Relaxed structures: K2NaCrF6

Films of K2NaCrF6 with (110) faces were cut to different thicknesses. Each has the bulk's composition, and bare surfaces. The in-plane lattice was held at the bulk's, and all atoms relaxed.

K2NaCrF6 (Fm-3m), spin-polarized, relaxed in HSE06:
{"group": "Fm-3m", "cell": {"a": 8.315}, "sites": [["Cr", "4b", 0, 0, 0.5], ["F", "24e", 0, 0, 0.2705], ["K", "8c", 0.25, 0.25, 0.25], ["Na", "4a", 0, 0, 0]]}

The (110) surface of K2NaCrF6 (Fm-3m), 5.8 Å film, spin-polarized, relaxed in HSE06:
20
Lattice="5.88 0 0 0 8.3156 0 0 0 18.6103" pbc="T T F"
F 1.529 0 6.756
F 4.351 0 6.756
Na 2.94 4.158 7.805
K 0 1.805 7.917
K 0 6.51 7.917
Cr 2.94 0 7.966
F 2.94 1.938 7.98
F 2.94 6.378 7.98
F 1.306 4.158 9.193
F 4.574 4.158 9.193
F 1.634 0 9.417
F 4.246 0 9.417
F 0 2.22 10.63
Cr 0 4.158 10.644
F 0 6.095 10.63
K 2.94 2.353 10.693
K 2.94 5.963 10.693
Na 0 0 10.805
F 1.411 4.158 11.855
F 4.469 4.158 11.855

The (110) surface of K2NaCrF6 (Fm-3m), 5.8 Å film, spin-polarized, relaxed in PBEsol:
20
Lattice="5.8356 0 0 0 8.2528 0 0 0 18.6103" pbc="T T F"
F 1.509 0 6.772
F 4.326 0 6.772
Na 2.918 4.126 7.757
Cr 2.918 0 7.981
K 0 1.775 7.971
F 2.918 1.931 7.987
F 2.918 6.322 7.987
K 0 6.478 7.971
F 1.307 4.126 9.177
F 4.529 4.126 9.177
F 1.611 0 9.433
F 4.225 0 9.433
F 0 2.196 10.623
K 2.918 2.351 10.639
Cr 0 4.126 10.629
K 2.918 5.902 10.639
F 0 6.057 10.623
Na 0 0 10.853
F 1.408 4.126 11.839
F 4.427 4.126 11.839

The (110) surface of K2NaCrF6 (Fm-3m), 5.8 Å film, spin-polarized, relaxed in r2SCAN:
20
Lattice="5.8239 0 0 0 8.2363 0 0 0 18.6103" pbc="T T F"
F 1.501 0 6.757
F 4.323 0 6.757
Na 2.912 4.118 7.764
Cr 2.912 0 7.969
K 0 1.791 7.96
F 2.912 1.935 7.982
F 2.912 6.301 7.982
K 0 6.445 7.96
F 1.308 4.118 9.186
F 4.516 4.118 9.186
F 1.604 0 9.425
F 4.22 0 9.425
F 0 2.183 10.628
Cr 0 4.118 10.642
F 0 6.053 10.628
K 2.912 2.327 10.65
K 2.912 5.909 10.65
Na 0 0 10.846
F 1.411 4.118 11.853
F 4.413 4.118 11.853

The (110) surface of K2NaCrF6 (Fm-3m), 8.8 Å film, spin-polarized, relaxed in HSE06:
30
Lattice="5.88 0 0 0 8.3156 0 0 0 21.5281" pbc="T T F"
F 1.531 0 6.596
F 4.349 0 6.596
Cr 2.94 0 7.806
K 0 1.769 7.821
K 0 6.547 7.821
F 2.94 1.946 7.875
F 2.94 6.37 7.875
Na 2.94 4.158 7.973
F 1.593 0 9.216
F 4.287 0 9.216
F 1.321 4.158 9.385
F 4.559 4.158 9.385
Na 0 0 10.764
K 2.94 1.985 10.764
F 0 2.253 10.764
Cr 0 4.158 10.764
F 0 6.063 10.764
K 2.94 6.331 10.764
F 1.321 4.158 12.143
F 4.559 4.158 12.143
F 1.593 0 12.312
F 4.287 0 12.312
Na 2.94 4.158 13.555
Cr 2.94 0 13.722
K 0 1.769 13.707
F 2.94 1.946 13.653
F 2.94 6.37 13.653
K 0 6.547 13.707
F 1.531 0 14.932
F 4.349 0 14.932

The (110) surface of K2NaCrF6 (Fm-3m), 8.8 Å film, spin-polarized, relaxed in PBEsol:
30
Lattice="5.8356 0 0 0 8.2528 0 0 0 21.5281" pbc="T T F"
F 1.507 0 6.622
F 4.328 0 6.622
Cr 2.918 0 7.828
K 0 1.746 7.879
F 2.918 1.938 7.895
F 2.918 6.315 7.895
K 0 6.506 7.879
Na 2.918 4.126 7.954
F 1.573 0 9.238
F 4.263 0 9.238
F 1.316 4.126 9.385
F 4.52 4.126 9.385
Na 0 0 10.764
K 2.918 1.976 10.764
F 0 2.225 10.764
Cr 0 4.126 10.764
F 0 6.028 10.764
K 2.918 6.277 10.764
F 1.316 4.126 12.143
F 4.52 4.126 12.143
F 1.573 0 12.29
F 4.263 0 12.29
K 0 1.746 13.649
F 2.918 1.938 13.633
Na 2.918 4.126 13.574
F 2.918 6.315 13.633
K 0 6.506 13.649
Cr 2.918 0 13.7
F 1.507 0 14.906
F 4.328 0 14.906

The (110) surface of K2NaCrF6 (Fm-3m), 8.8 Å film, spin-polarized, relaxed in r2SCAN:
30
Lattice="5.8239 0 0 0 8.2363 0 0 0 21.5281" pbc="T T F"
F 1.499 0 6.624
F 4.325 0 6.624
Cr 2.912 0 7.832
K 0 1.766 7.889
F 2.912 1.942 7.906
Na 2.912 4.118 7.945
F 2.912 6.294 7.906
K 0 6.471 7.889
F 1.568 0 9.246
F 4.255 0 9.246
F 1.321 4.118 9.384
F 4.503 4.118 9.384
Na 0 0 10.764
K 2.912 1.981 10.764
F 0 2.213 10.764
Cr 0 4.118 10.764
F 0 6.023 10.764
K 2.912 6.256 10.764
F 1.321 4.118 12.144
F 4.503 4.118 12.144
F 1.568 0 12.282
F 4.255 0 12.282
K 0 1.766 13.639
F 2.912 1.942 13.622
Na 2.912 4.118 13.583
F 2.912 6.294 13.622
K 0 6.471 13.639
Cr 2.912 0 13.696
F 1.499 0 14.904
F 4.325 0 14.904

The (110) surface of K2NaCrF6 (Fm-3m), 11.7 Å film, spin-polarized, relaxed in HSE06:
40
Lattice="5.88 0 0 0 8.3156 0 0 0 24.4458" pbc="T T F"
F 1.533 0 6.64
F 4.347 0 6.64
Cr 2.94 0 7.852
K 0 1.769 7.855
F 2.94 1.942 7.91
Na 2.94 4.158 7.892
F 2.94 6.374 7.91
K 0 6.547 7.855
F 1.599 0 9.273
F 4.281 0 9.273
F 1.31 4.158 9.283
F 4.57 4.158 9.283
K 2.94 2.027 10.744
F 0 2.251 10.697
Cr 0 4.158 10.668
F 0 6.065 10.697
K 2.94 6.289 10.744
Na 0 0 10.843
F 1.36 4.158 12.008
F 4.52 4.158 12.008
F 1.58 0 12.438
F 4.3 0 12.438
Na 2.94 4.158 13.603
F 2.94 1.907 13.749
K 0 2.131 13.701
K 0 6.185 13.701
F 2.94 6.409 13.749
Cr 2.94 0 13.778
F 1.63 0 15.163
F 4.25 0 15.163
F 1.341 4.158 15.173
F 4.539 4.158 15.173
F 0 2.216 16.535
F 0 6.1 16.535
Na 0 0 16.554
K 2.94 2.389 16.59
Cr 0 4.158 16.594
K 2.94 5.927 16.59
F 1.407 4.158 17.806
F 4.473 4.158 17.806

The (110) surface of K2NaCrF6 (Fm-3m), 11.7 Å film, spin-polarized, relaxed in PBEsol:
40
Lattice="5.8356 0 0 0 8.2528 0 0 0 24.4458" pbc="T T F"
F 1.51 0 6.682
F 4.325 0 6.682
Cr 2.918 0 7.892
K 0 1.746 7.93
F 2.918 1.934 7.946
Na 2.918 4.126 7.874
F 2.918 6.319 7.946
K 0 6.507 7.93
F 1.579 0 9.313
F 4.257 0 9.313
F 1.306 4.126 9.285
F 4.529 4.126 9.285
K 2.918 2.016 10.747
F 0 2.223 10.703
Cr 0 4.126 10.669
F 0 6.03 10.703
K 2.918 6.237 10.747
Na 0 0 10.87
F 1.356 4.126 12.005
F 4.48 4.126 12.005
F 1.562 0 12.44
F 4.274 0 12.44
Na 2.918 4.126 13.576
F 2.918 1.903 13.743
K 0 2.111 13.699
K 0 6.142 13.699
F 2.918 6.349 13.743
Cr 2.918 0 13.777
F 1.339 4.126 15.133
F 4.497 4.126 15.133
F 1.612 0 15.161
F 4.224 0 15.161
F 0 2.193 16.5
K 2.918 2.38 16.516
K 2.918 5.873 16.516
F 0 6.06 16.5
Na 0 0 16.572
Cr 0 4.126 16.554
F 1.407 4.126 17.764
F 4.428 4.126 17.764

The (110) surface of K2NaCrF6 (Fm-3m), 11.7 Å film, spin-polarized, relaxed in r2SCAN:
40
Lattice="5.8239 0 0 0 8.2363 0 0 0 24.4458" pbc="T T F"
F 1.502 0 6.681
F 4.322 0 6.681
Cr 2.912 0 7.893
K 0 1.764 7.933
Na 2.912 4.118 7.877
K 0 6.473 7.933
F 2.912 1.938 7.954
F 2.912 6.298 7.954
F 1.574 0 9.318
F 4.25 0 9.318
F 1.312 4.118 9.295
F 4.512 4.118 9.295
F 0 2.211 10.715
Cr 0 4.118 10.681
F 0 6.025 10.715
K 2.912 2.016 10.759
K 2.912 6.22 10.759
Na 0 0 10.861
F 1.359 4.118 12.02
F 4.465 4.118 12.02
F 1.553 0 12.426
F 4.271 0 12.426
Na 2.912 4.118 13.584
F 2.912 1.907 13.731
K 0 2.102 13.687
K 0 6.134 13.687
F 2.912 6.329 13.731
Cr 2.912 0 13.764
F 1.338 4.118 15.128
F 4.486 4.118 15.128
F 1.6 0 15.15
F 4.224 0 15.15
F 0 2.18 16.491
K 2.912 2.354 16.512
K 2.912 5.882 16.512
F 0 6.056 16.491
Na 0 0 16.569
Cr 0 4.118 16.553
F 1.41 4.118 17.765
F 4.414 4.118 17.765
